Relaxed structures: Zn3PtSn8

In Zn3PtSn8, every Zn atom was replaced by In, Ir or Hg. Each began in the structure of Zn3PtSn8, and the atoms and the lattice relaxed within its symmetry.

Zn3PtSn8 (Pm-3m), relaxed in LDA (GPAW):
{"group": "Pm-3m", "cell": {"a": 6.509}, "sites": [["Pt", "1a", 0, 0, 0], ["Sn", "8g", 0.2475, 0.2475, 0.2475], ["Zn", "3c", 0, 0.5, 0.5]]}

Zn3PtSn8 (Pm-3m), relaxed in MS1 (VASP):
{"group": "Pm-3m", "cell": {"a": 6.602}, "sites": [["Pt", "1a", 0, 0, 0], ["Sn", "8g", 0.2461, 0.2461, 0.2461], ["Zn", "3c", 0, 0.5, 0.5]]}

In3PtSn8 (Pm-3m), relaxed in PBEsol (our DFT code):
{"group": "Pm-3m", "cell": {"a": 6.936}, "sites": [["In", "3c", 0, 0.5, 0.5], ["Pt", "1a", 0, 0, 0], ["Sn", "8g", 0.2355, 0.2355, 0.2355]]}

In3PtSn8 (Pm-3m), relaxed in MS1 (VASP):
{"group": "Pm-3m", "cell": {"a": 6.951}, "sites": [["In", "3c", 0, 0.5, 0.5], ["Pt", "1a", 0, 0, 0], ["Sn", "8g", 0.2354, 0.2354, 0.2354]]}

In3PtSn8 (Pm-3m), relaxed in r2SCAN+SOC (our DFT code):
{"group": "Pm-3m", "cell": {"a": 6.993}, "sites": [["In", "3c", 0, 0.5, 0.5], ["Pt", "1a", 0, 0, 0], ["Sn", "8g", 0.2336, 0.2336, 0.2336]]}

In3PtSn8 (Pm-3m), relaxed in HSE06 (our DFT code):
{"group": "Pm-3m", "cell": {"a": 6.991}, "sites": [["In", "3c", 0, 0.5, 0.5], ["Pt", "1a", 0, 0, 0], ["Sn", "8g", 0.234, 0.234, 0.234]]}

Ir3PtSn8 (Pm-3m), relaxed in PBEsol (our DFT code):
{"group": "Pm-3m", "cell": {"a": 6.364}, "sites": [["Ir", "3c", 0, 0.5, 0.5], ["Pt", "1a", 0, 0, 0], ["Sn", "8g", 0.2521, 0.2521, 0.2521]]}

Ir3PtSn8 (Pm-3m), relaxed in MS1 (VASP):
{"group": "Pm-3m", "cell": {"a": 6.35}, "sites": [["Ir", "3c", 0, 0.5, 0.5], ["Pt", "1a", 0, 0, 0], ["Sn", "8g", 0.2518, 0.2518, 0.2518]]}

Ir3PtSn8 (Pm-3m), relaxed in r2SCAN+SOC (our DFT code):
{"group": "Pm-3m", "cell": {"a": 6.38}, "sites": [["Ir", "3c", 0, 0.5, 0.5], ["Pt", "1a", 0, 0, 0], ["Sn", "8g", 0.2521, 0.2521, 0.2521]]}

Ir3PtSn8 (Pm-3m), relaxed in HSE06 (our DFT code):
{"group": "Pm-3m", "cell": {"a": 6.363}, "sites": [["Ir", "3c", 0, 0.5, 0.5], ["Pt", "1a", 0, 0, 0], ["Sn", "8g", 0.2523, 0.2523, 0.2523]]}

Hg3PtSn8 (Pm-3m), relaxed in PBEsol (our DFT code):
{"group": "Pm-3m", "cell": {"a": 6.844}, "sites": [["Hg", "3c", 0, 0.5, 0.5], ["Pt", "1a", 0, 0, 0], ["Sn", "8g", 0.2385, 0.2385, 0.2385]]}

Hg3PtSn8 (Pm-3m), relaxed in LDA (GPAW):
{"group": "Pm-3m", "cell": {"a": 6.77}, "sites": [["Hg", "3c", 0, 0.5, 0.5], ["Pt", "1a", 0, 0, 0], ["Sn", "8g", 0.2388, 0.2388, 0.2388]]}

Hg3PtSn8 (Pm-3m), relaxed in MS1 (VASP):
{"group": "Pm-3m", "cell": {"a": 6.845}, "sites": [["Hg", "3c", 0, 0.5, 0.5], ["Pt", "1a", 0, 0, 0], ["Sn", "8g", 0.2387, 0.2387, 0.2387]]}

Hg3PtSn8 (Pm-3m), relaxed in r2SCAN+SOC (our DFT code):
{"group": "Pm-3m", "cell": {"a": 6.887}, "sites": [["Hg", "3c", 0, 0.5, 0.5], ["Pt", "1a", 0, 0, 0], ["Sn", "8g", 0.2376, 0.2376, 0.2376]]}

Hg3PtSn8 (Pm-3m), relaxed in HSE06 (our DFT code):
{"group": "Pm-3m", "cell": {"a": 6.906}, "sites": [["Hg", "3c", 0, 0.5, 0.5], ["Pt", "1a", 0, 0, 0], ["Sn", "8g", 0.2368, 0.2368, 0.2368]]}

Hg3PtSn8 (Pm-3m), held on the lattice of Zn3PtSn8, relaxed in r2SCAN (our DFT code):
{"group": "Pm-3m", "cell": {"a": 6.63}, "sites": [["Hg", "3c", 0, 0.5, 0.5], ["Pt", "1a", 0, 0, 0], ["Sn", "8g", 0.2413, 0.2413, 0.2413]]}

Hg3PtSn8 (Pm-3m), held on the lattice of Zn3PtSn8, relaxed in PBEsol (our DFT code):
{"group": "Pm-3m", "cell": {"a": 6.587}, "sites": [["Hg", "3c", 0, 0.5, 0.5], ["Pt", "1a", 0, 0, 0], ["Sn", "8g", 0.2419, 0.2419, 0.2419]]}

Hg3PtSn8 (Pm-3m), held on the lattice of Zn3PtSn8, relaxed in MS1 (VASP):
{"group": "Pm-3m", "cell": {"a": 6.603}, "sites": [["Hg", "3c", 0, 0.5, 0.5], ["Pt", "1a", 0, 0, 0], ["Sn", "8g", 0.242, 0.242, 0.242]]}

Hg3PtSn8 (Pm-3m), held on the lattice of Zn3PtSn8, relaxed in r2SCAN+SOC (our DFT code):
{"group": "Pm-3m", "cell": {"a": 6.628}, "sites": [["Hg", "3c", 0, 0.5, 0.5], ["Pt", "1a", 0, 0, 0], ["Sn", "8g", 0.2415, 0.2415, 0.2415]]}

Hg3PtSn8 (Pm-3m), held on the lattice of Zn3PtSn8, relaxed in HSE06 (our DFT code):
{"group": "Pm-3m", "cell": {"a": 6.652}, "sites": [["Hg", "3c", 0, 0.5, 0.5], ["Pt", "1a", 0, 0, 0], ["Sn", "8g", 0.241, 0.241, 0.241]]}
